Relaxed structures: Sc3Ni4Ge4

One point defect at a time was put into Sc3Ni4Ge4: Sc vacancy (6-fold site); Ni-on-Ge antisite (9-fold site). The perfect cell has 33 atoms. Its lattice was held, and the atoms relaxed.

Sc3Ni4Ge4 (Immm), relaxed in r2SCAN:
{"group": "Immm", "cell": {"a": 3.892, "b": 6.572, "c": 12.839}, "sites": [["Ge", "4h", 0, 0.1954, 0.5], ["Ge", "4i", 0, 0, 0.2188], ["Ni", "8l", 0, 0.3034, 0.3219], ["Sc", "2a", 0, 0, 0], ["Sc", "4j", 0, 0.5, 0.1269]]}

Sc3Ni4Ge4 (Immm), relaxed in PBEsol:
{"group": "Immm", "cell": {"a": 3.865, "b": 6.539, "c": 12.762}, "sites": [["Ge", "4h", 0, 0.1962, 0.5], ["Ge", "4i", 0, 0, 0.2187], ["Ni", "8l", 0, 0.3034, 0.3221], ["Sc", "2a", 0, 0, 0], ["Sc", "4j", 0, 0.5, 0.1265]]}

Sc3Ni4Ge4 (Immm), relaxed in r2SCAN+rVV10:
{"group": "Immm", "cell": {"a": 3.88, "b": 6.552, "c": 12.8}, "sites": [["Ge", "4h", 0, 0.1955, 0.5], ["Ge", "4i", 0, 0, 0.2187], ["Ni", "8l", 0, 0.3034, 0.322], ["Sc", "2a", 0, 0, 0], ["Sc", "4j", 0, 0.5, 0.1269]]}

A neutral Sc vacancy (6-fold site) in Sc3Ni4Ge4 (Immm), 33-atom cell, relaxed in r2SCAN:
{"group": "C2/m", "cell": {"a": 7.638, "b": 12.839, "c": 10.187, "beta": 99.54}, "sites": [["Ge", "4g", 0, 0.2053, 0], ["Ge", "4i", 0.0393, 0, 0.7422], ["Ge", "4i", 0.1385, 0.5, 0.9403], ["Ge", "4i", 0.2067, 0.5, 0.396], ["Ge", "8j", 0.1668, 0.2803, 0.666], ["Ni", "8j", 0.0375, 0.1787, 0.2351], ["Ni", "8j", 0.1305, 0.3233, 0.4348], ["Ni", "8j", 0.1971, 0.3192, 0.8977], ["Sc", "4h", 0, 0.1253, 0.5], ["Sc", "4i", 0.1664, 0.5, 0.6694], ["Sc", "8j", 0.1651, 0.3718, 0.1623]]}

A neutral Sc vacancy (6-fold site) in Sc3Ni4Ge4 (Immm), 33-atom cell, relaxed in PBEsol:
{"group": "C2/m", "cell": {"a": 7.596, "b": 12.762, "c": 10.125, "beta": 99.64}, "sites": [["Ge", "4g", 0, 0.2033, 0], ["Ge", "4i", 0.0397, 0, 0.7449], ["Ge", "4i", 0.1415, 0.5, 0.9411], ["Ge", "4i", 0.2067, 0.5, 0.3958], ["Ge", "8j", 0.1668, 0.2805, 0.6659], ["Ni", "8j", 0.0374, 0.1783, 0.2353], ["Ni", "8j", 0.1304, 0.3234, 0.4347], ["Ni", "8j", 0.1965, 0.319, 0.8979], ["Sc", "4h", 0, 0.125, 0.5], ["Sc", "4i", 0.1662, 0.5, 0.6683], ["Sc", "8j", 0.1628, 0.3717, 0.1627]]}

A neutral Sc vacancy (6-fold site) in Sc3Ni4Ge4 (Immm), 33-atom cell, relaxed in r2SCAN+rVV10:
{"group": "C2/m", "cell": {"a": 7.615, "b": 12.8, "c": 10.156, "beta": 99.55}, "sites": [["Ge", "4g", 0, 0.2044, 0], ["Ge", "4i", 0.0394, 0, 0.7431], ["Ge", "4i", 0.1396, 0.5, 0.9405], ["Ge", "4i", 0.2066, 0.5, 0.3959], ["Ge", "8j", 0.1668, 0.2804, 0.666], ["Ni", "8j", 0.0375, 0.1785, 0.2351], ["Ni", "8j", 0.1305, 0.3233, 0.4348], ["Ni", "8j", 0.197, 0.3192, 0.8978], ["Sc", "4h", 0, 0.1253, 0.5], ["Sc", "4i", 0.1664, 0.5, 0.6691], ["Sc", "8j", 0.1644, 0.3717, 0.1623]]}

A neutral Ni-on-Ge antisite (9-fold site) in Sc3Ni4Ge4 (Immm), 33-atom cell, relaxed in r2SCAN:
33
Lattice="-1.9461 -3.2859 -6.4193 1.9461 3.2859 -6.4193 7.7842 -6.5718 0" pbc="T T T"
Sc 3.954 -3.217 -11.231
Ni 5.84 -5.289 -10.552
Ni 1.947 -1.29 -10.536
Ge 7.776 -6.581 -10.015
Ge 1.947 -3.29 -9.241
Ge 5.844 -3.289 -9.215
Ni 3.895 -4.575 -8.737
Ni 7.781 -4.581 -8.696
Ni -0.009 -2.002 -8.705
Ni 3.893 -2.01 -8.664
Sc 5.785 -6.566 -8.026
Sc 1.941 0.011 -8.041
Ge 3.859 -7.816 -6.419
Ni 3.902 -5.397 -6.419
Ge 7.749 -5.308 -6.419
Sc 2.126 -3.335 -6.419
Sc 5.708 -3.332 -6.419
Sc 9.682 -3.267 -6.419
Ge 0.016 -1.312 -6.419
Ge 3.917 -1.209 -6.419
Ge 3.912 1.327 -6.419
Sc 5.785 -6.566 -4.813
Sc 1.941 0.011 -4.798
Ni 3.893 -2.01 -4.175
Ni 3.895 -4.575 -4.102
Ni 7.781 -4.581 -4.143
Ni -0.009 -2.002 -4.133
Ge 1.947 -3.29 -3.598
Ge 5.844 -3.289 -3.623
Ge 7.776 -6.581 -2.823
Ni 5.84 -5.289 -2.286
Ni 1.947 -1.29 -2.302
Sc 3.954 -3.217 -1.607

A neutral Ni-on-Ge antisite (9-fold site) in Sc3Ni4Ge4 (Immm), 33-atom cell, relaxed in PBEsol:
33
Lattice="-1.9327 -3.2694 -6.3812 1.9327 3.2694 -6.3812 7.7307 -6.5389 0" pbc="T T T"
Sc 3.926 -3.2 -11.166
Ni 5.8 -5.262 -10.495
Ni 1.935 -1.283 -10.478
Ge 7.723 -6.548 -9.957
Ge 1.935 -3.272 -9.185
Ge 5.803 -3.272 -9.158
Ni 3.868 -4.553 -8.677
Ni 7.726 -4.558 -8.641
Ni -0.008 -1.993 -8.65
Ni 3.867 -1.999 -8.609
Sc 5.745 -6.533 -7.974
Sc 1.929 0.012 -7.989
Ge 3.827 -7.783 -6.381
Ni 3.875 -5.373 -6.381
Ge 7.698 -5.278 -6.381
Sc 2.107 -3.316 -6.381
Sc 5.67 -3.319 -6.381
Sc 9.617 -3.251 -6.381
Ge 0.017 -1.31 -6.381
Ge 3.895 -1.204 -6.381
Ge 3.883 1.327 -6.381
Sc 5.745 -6.533 -4.788
Sc 1.929 0.012 -4.774
Ni 3.867 -1.999 -4.153
Ni 3.868 -4.553 -4.085
Ni 7.726 -4.558 -4.121
Ni -0.008 -1.993 -4.113
Ge 1.935 -3.272 -3.577
Ge 5.803 -3.272 -3.604
Ge 7.723 -6.548 -2.805
Ni 5.8 -5.262 -2.267
Ni 1.935 -1.283 -2.284
Sc 3.926 -3.2 -1.596

A neutral Ni-on-Ge antisite (9-fold site) in Sc3Ni4Ge4 (Immm), 33-atom cell, relaxed in r2SCAN+rVV10:
33
Lattice="-1.9399 -3.2761 -6.3998 1.9399 3.2761 -6.3998 7.7595 -6.5521 0" pbc="T T T"
Sc 3.94 -3.207 -11.197
Ni 5.821 -5.273 -10.521
Ni 1.941 -1.286 -10.505
Ge 7.751 -6.561 -9.987
Ge 1.942 -3.28 -9.211
Ge 5.825 -3.279 -9.186
Ni 3.883 -4.562 -8.708
Ni 7.755 -4.568 -8.67
Ni -0.008 -1.997 -8.678
Ni 3.881 -2.003 -8.637
Sc 5.767 -6.546 -8.001
Sc 1.935 0.011 -8.016
Ge 3.846 -7.795 -6.4
Ni 3.89 -5.38 -6.4
Ge 7.725 -5.291 -6.4
Sc 2.116 -3.323 -6.4
Sc 5.692 -3.322 -6.4
Sc 9.652 -3.258 -6.4
Ge 0.016 -1.309 -6.4
Ge 3.905 -1.206 -6.4
Ge 3.899 1.324 -6.4
Sc 5.767 -6.546 -4.798
Sc 1.935 0.011 -4.783
Ni 3.881 -2.003 -4.162
Ni 3.883 -4.562 -4.092
Ni 7.755 -4.568 -4.13
Ni -0.008 -1.997 -4.122
Ge 1.942 -3.28 -3.588
Ge 5.825 -3.279 -3.614
Ge 7.751 -6.561 -2.813
Ni 5.821 -5.273 -2.278
Ni 1.941 -1.286 -2.294
Sc 3.94 -3.207 -1.602
